Relaxed structures: Ba3In2As2P2

Biaxial strain was applied to Ba3In2As2P2 in the (001) plane. Positive strain is tensile. Indices refer to the conventional cell of the ordered crystal (Cm). The atoms and the rest of the lattice relaxed, so that the only stress is the imposed one.

Ba3In2As2P2 (Cm), relaxed in HSE06 (VASP):
{"group": "Cm", "cell": {"a": 14.916, "b": 4.43, "c": 10.325, "beta": 124.88}, "sites": [["As", "2a", 0.3155, 0, 0.9058], ["As", "2a", 0.3992, 0.5, 0.5992], ["Ba", "2a", 0.0028, 0, 0.0011], ["Ba", "2a", 0.1276, 0.5, 0.7559], ["Ba", "2a", 0.3701, 0, 0.2539], ["In", "2a", 0.1852, 0.5, 0.3414], ["In", "2a", 0.3088, 0, 0.6497], ["P", "2a", 0.1056, 0, 0.3939], ["P", "2a", 0.1853, 0.5, 0.099]]}

Ba3In2As2P2 (Cm), relaxed in SOGGA (VASP):
{"group": "Cm", "cell": {"a": 14.572, "b": 4.345, "c": 9.819, "beta": 123.27}, "sites": [["As", "2a", 0.3173, 0, 0.916], ["As", "2a", 0.402, 0.5, 0.5885], ["Ba", "2a", 0.0033, 0, 0.0001], ["Ba", "2a", 0.1295, 0.5, 0.7362], ["Ba", "2a", 0.3678, 0, 0.2674], ["In", "2a", 0.1794, 0.5, 0.3413], ["In", "2a", 0.3142, 0, 0.6513], ["P", "2a", 0.1028, 0, 0.4083], ["P", "2a", 0.1836, 0.5, 0.0911]]}

Ba3In2As2P2 (Cm), -1.5% biaxial strain in the (001) plane, relaxed in HSE06 (VASP):
{"group": "Cm", "cell": {"a": 14.684, "b": 4.362, "c": 10.207, "beta": 123.7}, "sites": [["As", "2a", 0.315, 0, 0.907], ["As", "2a", 0.3996, 0.5, 0.5942], ["Ba", "2a", 0.0032, 0, 0.0006], ["Ba", "2a", 0.1269, 0.5, 0.7493], ["Ba", "2a", 0.3714, 0, 0.2591], ["In", "2a", 0.1835, 0.5, 0.3413], ["In", "2a", 0.3098, 0, 0.65], ["P", "2a", 0.1043, 0, 0.3996], ["P", "2a", 0.1863, 0.5, 0.0989]]}

Ba3In2As2P2 (Cm), -1.5% biaxial strain in the (001) plane, relaxed in PBEsol (VASP):
{"group": "Cm", "cell": {"a": 14.447, "b": 4.305, "c": 9.902, "beta": 122.8}, "sites": [["As", "2a", 0.0978, 0, 0.4113], ["As", "2a", 0.1847, 0.5, 0.086], ["Ba", "2a", 0.1286, 0.5, 0.7322], ["Ba", "2a", 0.3729, 0, 0.2636], ["Ba", "2a", 0.4965, 0.5, 0.0006], ["In", "2a", 0.1872, 0.5, 0.3485], ["In", "2a", 0.3201, 0, 0.6594], ["P", "2a", 0.3137, 0, 0.9061], ["P", "2a", 0.3986, 0.5, 0.5924]]}

Ba3In2As2P2 (Cm), -1.5% biaxial strain in the (001) plane, relaxed in r2SCAN (VASP):
{"group": "Cm", "cell": {"a": 14.713, "b": 4.367, "c": 10.157, "beta": 123.42}, "sites": [["As", "2a", 0.3151, 0, 0.9081], ["As", "2a", 0.3997, 0.5, 0.5925], ["Ba", "2a", 0.0031, 0, 0.0001], ["Ba", "2a", 0.127, 0.5, 0.7441], ["Ba", "2a", 0.3713, 0, 0.2618], ["In", "2a", 0.1827, 0.5, 0.3416], ["In", "2a", 0.3108, 0, 0.6505], ["P", "2a", 0.1042, 0, 0.4029], ["P", "2a", 0.186, 0.5, 0.0984]]}

Ba3In2As2P2 (Cm), -1.5% biaxial strain in the (001) plane, relaxed in SOGGA (VASP):
{"group": "Cm", "cell": {"a": 14.35, "b": 4.28, "c": 9.801, "beta": 122.48}, "sites": [["As", "2a", 0.3149, 0, 0.9155], ["As", "2a", 0.4026, 0.5, 0.5874], ["Ba", "2a", 0.0037, 0, 0.9991], ["Ba", "2a", 0.1268, 0.5, 0.7323], ["Ba", "2a", 0.3717, 0, 0.2709], ["In", "2a", 0.1792, 0.5, 0.3407], ["In", "2a", 0.3133, 0, 0.6516], ["P", "2a", 0.101, 0, 0.4097], ["P", "2a", 0.1867, 0.5, 0.0929]]}

Ba3In2As2P2 (Cm), -0.75% biaxial strain in the (001) plane, relaxed in HSE06 (VASP):
{"group": "Cm", "cell": {"a": 14.798, "b": 4.395, "c": 10.264, "beta": 124.29}, "sites": [["As", "2a", 0.3153, 0, 0.9064], ["As", "2a", 0.3994, 0.5, 0.5968], ["Ba", "2a", 0.003, 0, 0.0009], ["Ba", "2a", 0.1273, 0.5, 0.7526], ["Ba", "2a", 0.3708, 0, 0.2566], ["In", "2a", 0.1843, 0.5, 0.3414], ["In", "2a", 0.3093, 0, 0.6498], ["P", "2a", 0.1049, 0, 0.3967], ["P", "2a", 0.1858, 0.5, 0.0989]]}

Ba3In2As2P2 (Cm), -0.75% biaxial strain in the (001) plane, relaxed in PBEsol (VASP):
{"group": "Cm", "cell": {"a": 14.557, "b": 4.338, "c": 9.917, "beta": 123.23}, "sites": [["As", "2a", 0.3163, 0, 0.9141], ["As", "2a", 0.402, 0.5, 0.5896], ["Ba", "2a", 0.0034, 0, 0.9999], ["Ba", "2a", 0.1282, 0.5, 0.7386], ["Ba", "2a", 0.3699, 0, 0.2662], ["In", "2a", 0.1801, 0.5, 0.3408], ["In", "2a", 0.3131, 0, 0.6513], ["P", "2a", 0.1022, 0, 0.4064], ["P", "2a", 0.185, 0.5, 0.0931]]}

Ba3In2As2P2 (Cm), -0.75% biaxial strain in the (001) plane, relaxed in r2SCAN (VASP):
{"group": "Cm", "cell": {"a": 14.825, "b": 4.4, "c": 10.18, "beta": 123.86}, "sites": [["As", "2a", 0.3158, 0, 0.9082], ["As", "2a", 0.3994, 0.5, 0.5936], ["Ba", "2a", 0.0029, 0, 0.0005], ["Ba", "2a", 0.1278, 0.5, 0.7462], ["Ba", "2a", 0.37, 0, 0.2602], ["In", "2a", 0.1831, 0.5, 0.3416], ["In", "2a", 0.3109, 0, 0.6504], ["P", "2a", 0.105, 0, 0.4015], ["P", "2a", 0.1851, 0.5, 0.0977]]}

Ba3In2As2P2 (Cm), -0.75% biaxial strain in the (001) plane, relaxed in SOGGA (VASP):
{"group": "Cm", "cell": {"a": 14.46, "b": 4.312, "c": 9.811, "beta": 122.89}, "sites": [["As", "2a", 0.0977, 0, 0.412], ["As", "2a", 0.1838, 0.5, 0.0843], ["Ba", "2a", 0.1301, 0.5, 0.7309], ["Ba", "2a", 0.3719, 0, 0.2656], ["Ba", "2a", 0.4965, 0.5, 0.0004], ["In", "2a", 0.1863, 0.5, 0.3486], ["In", "2a", 0.3207, 0, 0.659], ["P", "2a", 0.3148, 0, 0.908], ["P", "2a", 0.3982, 0.5, 0.5912]]}

Ba3In2As2P2 (Cm), +0.75% biaxial strain in the (001) plane, relaxed in HSE06 (VASP) (doubtful: the result may have an error that comes from the set-up or the analysis):
{"group": "Cm", "cell": {"a": 15.031, "b": 4.462, "c": 10.474, "beta": 125.82}, "sites": [["As", "2a", 0.3146, 0, 0.9036], ["As", "2a", 0.3989, 0.5, 0.6047], ["Ba", "2a", 0.0026, 0, 0.0013], ["Ba", "2a", 0.1263, 0.5, 0.7614], ["Ba", "2a", 0.3716, 0, 0.2494], ["In", "2a", 0.1871, 0.5, 0.3411], ["In", "2a", 0.3069, 0, 0.6496], ["P", "2a", 0.1058, 0, 0.388], ["P", "2a", 0.1862, 0.5, 0.1009]]}

Ba3In2As2P2 (Cm), +0.75% biaxial strain in the (001) plane, relaxed in PBEsol (VASP):
{"group": "Cm", "cell": {"a": 14.777, "b": 4.403, "c": 9.931, "beta": 123.91}, "sites": [["As", "2a", 0.3183, 0, 0.9148], ["As", "2a", 0.4013, 0.5, 0.5905], ["Ba", "2a", 0.003, 0, 0.0008], ["Ba", "2a", 0.1308, 0.5, 0.7419], ["Ba", "2a", 0.3658, 0, 0.2631], ["In", "2a", 0.1804, 0.5, 0.3414], ["In", "2a", 0.314, 0, 0.6511], ["P", "2a", 0.1044, 0, 0.4054], ["P", "2a", 0.1821, 0.5, 0.0911]]}

Ba3In2As2P2 (Cm), +0.75% biaxial strain in the (001) plane, relaxed in r2SCAN (VASP):
{"group": "Cm", "cell": {"a": 15.05, "b": 4.467, "c": 10.213, "beta": 124.58}, "sites": [["As", "2a", 0.3172, 0, 0.9088], ["As", "2a", 0.3988, 0.5, 0.5953], ["Ba", "2a", 0.0025, 0, 0.0011], ["Ba", "2a", 0.1299, 0.5, 0.7494], ["Ba", "2a", 0.3666, 0, 0.257], ["In", "2a", 0.1837, 0.5, 0.342], ["In", "2a", 0.3113, 0, 0.6504], ["P", "2a", 0.107, 0, 0.3999], ["P", "2a", 0.1829, 0.5, 0.0961]]}

Ba3In2As2P2 (Cm), +0.75% biaxial strain in the (001) plane, relaxed in SOGGA (VASP):
{"group": "Cm", "cell": {"a": 14.677, "b": 4.378, "c": 9.822, "beta": 123.57}, "sites": [["As", "2a", 0.3184, 0, 0.9164], ["As", "2a", 0.4016, 0.5, 0.5887], ["Ba", "2a", 0.0031, 0, 0.0005], ["Ba", "2a", 0.1309, 0.5, 0.7377], ["Ba", "2a", 0.3656, 0, 0.2659], ["In", "2a", 0.1795, 0.5, 0.3416], ["In", "2a", 0.3147, 0, 0.6512], ["P", "2a", 0.104, 0, 0.408], ["P", "2a", 0.1821, 0.5, 0.0899]]}

Ba3In2As2P2 (Cm), +1.5% biaxial strain in the (001) plane, relaxed in HSE06 (VASP) (doubtful: the result may have an error that comes from the set-up or the analysis):
{"group": "Cm", "cell": {"a": 15.176, "b": 4.495, "c": 10.943, "beta": 128.17}, "sites": [["As", "2a", 0.1021, 0, 0.3791], ["As", "2a", 0.1905, 0.5, 0.1051], ["Ba", "2a", 0.1204, 0.5, 0.7633], ["Ba", "2a", 0.3797, 0, 0.225], ["Ba", "2a", 0.4974, 0.5, 0.9984], ["In", "2a", 0.2003, 0.5, 0.3513], ["In", "2a", 0.3063, 0, 0.6591], ["P", "2a", 0.3083, 0, 0.8907], ["P", "2a", 0.395, 0.5, 0.6281]]}

Ba3In2As2P2 (Cm), +1.5% biaxial strain in the (001) plane, relaxed in PBEsol (VASP) (doubtful: it relaxed to a cell whose proportions differ from the given one's by over 8%):
{"group": "Cm", "cell": {"a": 14.887, "b": 4.436, "c": 9.929, "beta": 124.15}, "sites": [["As", "2a", 0.0992, 0, 0.4095], ["As", "2a", 0.1806, 0.5, 0.0845], ["Ba", "2a", 0.137, 0.5, 0.7385], ["Ba", "2a", 0.3676, 0, 0.2571], ["Ba", "2a", 0.4973, 0.5, 0.9989], ["In", "2a", 0.1853, 0.5, 0.3487], ["In", "2a", 0.3194, 0, 0.6583], ["P", "2a", 0.3196, 0, 0.9104], ["P", "2a", 0.394, 0.5, 0.5943]]}

Ba3In2As2P2 (Cm), +1.5% biaxial strain in the (001) plane, relaxed in r2SCAN (VASP):
{"group": "Cm", "cell": {"a": 15.162, "b": 4.5, "c": 10.217, "beta": 124.84}, "sites": [["As", "2a", 0.3181, 0, 0.9094], ["As", "2a", 0.3984, 0.5, 0.5957], ["Ba", "2a", 0.0023, 0, 0.0014], ["Ba", "2a", 0.1313, 0.5, 0.7505], ["Ba", "2a", 0.3643, 0, 0.2555], ["In", "2a", 0.184, 0.5, 0.3422], ["In", "2a", 0.3117, 0, 0.6506], ["P", "2a", 0.1084, 0, 0.3998], ["P", "2a", 0.1816, 0.5, 0.0949]]}

Ba3In2As2P2 (Cm), +1.5% biaxial strain in the (001) plane, relaxed in SOGGA (VASP) (doubtful: it relaxed to a cell whose proportions differ from the given one's by over 8%):
{"group": "Cm", "cell": {"a": 14.759, "b": 4.41, "c": 9.816, "beta": 123.75}, "sites": [["As", "2a", 0.3194, 0, 0.917], ["As", "2a", 0.4013, 0.5, 0.5887], ["Ba", "2a", 0.0029, 0, 0.0009], ["Ba", "2a", 0.1323, 0.5, 0.7386], ["Ba", "2a", 0.3633, 0, 0.2646], ["In", "2a", 0.1796, 0.5, 0.3419], ["In", "2a", 0.3154, 0, 0.6513], ["P", "2a", 0.1052, 0, 0.4082], ["P", "2a", 0.1806, 0.5, 0.0887]]}

Ba3In2As2P2 (Cm), +1.5% biaxial strain in the (001) plane, other dimensions held, relaxed in HSE06 (VASP):
{"group": "Cm", "cell": {"a": 15.135, "b": 4.495, "c": 10.363, "beta": 125.21}, "sites": [["As", "2a", 0.1018, 0, 0.3996], ["As", "2a", 0.1835, 0.5, 0.0941], ["Ba", "2a", 0.1344, 0.5, 0.7502], ["Ba", "2a", 0.37, 0, 0.241], ["Ba", "2a", 0.4977, 0.5, 0.9982], ["In", "2a", 0.1906, 0.5, 0.3503], ["In", "2a", 0.3138, 0, 0.6578], ["P", "2a", 0.3168, 0, 0.9023], ["P", "2a", 0.3914, 0.5, 0.6064]]}

Ba3In2As2P2 (Cm), +1.5% biaxial strain in the (001) plane, other dimensions held, relaxed in PBEsol (VASP):
{"group": "Cm", "cell": {"a": 14.887, "b": 4.436, "c": 9.972, "beta": 123.99}, "sites": [["As", "2a", 0.0994, 0, 0.4093], ["As", "2a", 0.1811, 0.5, 0.0854], ["Ba", "2a", 0.1369, 0.5, 0.7396], ["Ba", "2a", 0.3677, 0, 0.2558], ["Ba", "2a", 0.4973, 0.5, 0.9987], ["In", "2a", 0.1858, 0.5, 0.3488], ["In", "2a", 0.3189, 0, 0.6582], ["P", "2a", 0.3192, 0, 0.9095], ["P", "2a", 0.3937, 0.5, 0.5947]]}

Ba3In2As2P2 (Cm), +1.5% biaxial strain in the (001) plane, other dimensions held, relaxed in r2SCAN (VASP):
{"group": "Cm", "cell": {"a": 15.162, "b": 4.5, "c": 10.248, "beta": 124.64}, "sites": [["As", "2a", 0.3177, 0, 0.9086], ["As", "2a", 0.3981, 0.5, 0.5957], ["Ba", "2a", 0.0023, 0, 0.0015], ["Ba", "2a", 0.1314, 0.5, 0.7516], ["Ba", "2a", 0.3641, 0, 0.2548], ["In", "2a", 0.1843, 0.5, 0.3424], ["In", "2a", 0.3114, 0, 0.6503], ["P", "2a", 0.1088, 0, 0.3997], ["P", "2a", 0.1819, 0.5, 0.0955]]}

Ba3In2As2P2 (Cm), +1.5% biaxial strain in the (001) plane, other dimensions held, relaxed in SOGGA (VASP):
{"group": "Cm", "cell": {"a": 14.788, "b": 4.41, "c": 9.864, "beta": 123.66}, "sites": [["As", "2a", 0.0991, 0, 0.4111], ["As", "2a", 0.1809, 0.5, 0.0838], ["Ba", "2a", 0.137, 0.5, 0.7366], ["Ba", "2a", 0.3676, 0, 0.2599], ["Ba", "2a", 0.4971, 0.5, 0.999], ["In", "2a", 0.185, 0.5, 0.3488], ["In", "2a", 0.3199, 0, 0.658], ["P", "2a", 0.3192, 0, 0.9107], ["P", "2a", 0.3942, 0.5, 0.5921]]}
